Orthorhombic La3In5 from first principles

The starting structure is a calculated one from the Open Quantum Materials Database.

How was it computed?
We optimised the atoms and lattice with plane-wave r2SCAN in our DFT code, keeping the symmetry. For comparison we relaxed it with PBEsol (our DFT code), the machine-learned potential PET-OMat-S and the hybrid HSE06 (our DFT code).

Computing times, on virtual CPUs of a shared AMD EPYC server
Method | k-points | One run
r2SCAN (our DFT code) | 5×5×3 | 69 s on 2 CPUs
r2SCAN (VASP) | 5×5×3 | not given
PBEsol (our DFT code) | 5×5×3 | 69 s on 1 CPU
mBEEF (VASP) | 5×5×3 | not given
r2SCAN+SOC (our DFT code) | 5×5×3 | 51 s on 8 CPUs
HSE06 (our DFT code) | 5×5×3 | 66 s on 8 CPUs
HISS (our DFT code) | 5×5×3 | 60 s on 8 CPUs
PET-OMat-S | n/a | under 1 s on 1 CPU
One run is the wall time to compute the 16-atom cell from scratch, at fixed geometry with those k-points, plus any analysis of its bands, orbitals and charges, which differs between methods.

HSE06 tends to make a metal's bands too wide and its moments too large, so a GGA is often nearer to measurement. The density of states is a broadened average over interpolated bands, and can be 20% or more from the value at the Fermi level itself. The k-mesh alone can make changes of about 3% in the density of states, so its trend here is hardly resolved.

Where are the atoms?
The crystal is orthorhombic, Cmcm (No. 63), with a = 10.442 Å, b = 8.492 Å, c = 10.684 Å. Its sites are In 4c (0, 0.519, 1/4), 8f (0, 0.192, 0.5548), 8g (0.2925, 0.289, 1/4); La 4c (0, 0.138, 1/4), 8e (0.2968, 0, 0).

What is known of its stability?
At 0 K, PBEsol finds no imaginary vibration at the zone centre.

What does the calculation predict?
Formation energy (eV/atom): r2SCAN gives −0.685, PBEsol gives −0.569, PET-OMat-S gives −0.558, HSE06 gives −0.674
Bulk modulus (GPa): PBEsol gives 56, PET-OMat-S gives 50, HSE06 gives 54
Density of states within 0.4 eV of E_F (states/eV per atom): r2SCAN gives 0.70, PBEsol gives 0.78, HSE06 gives 0.58
Shear modulus (GPa): PBEsol gives 18, PET-OMat-S gives 15, HSE06 gives 21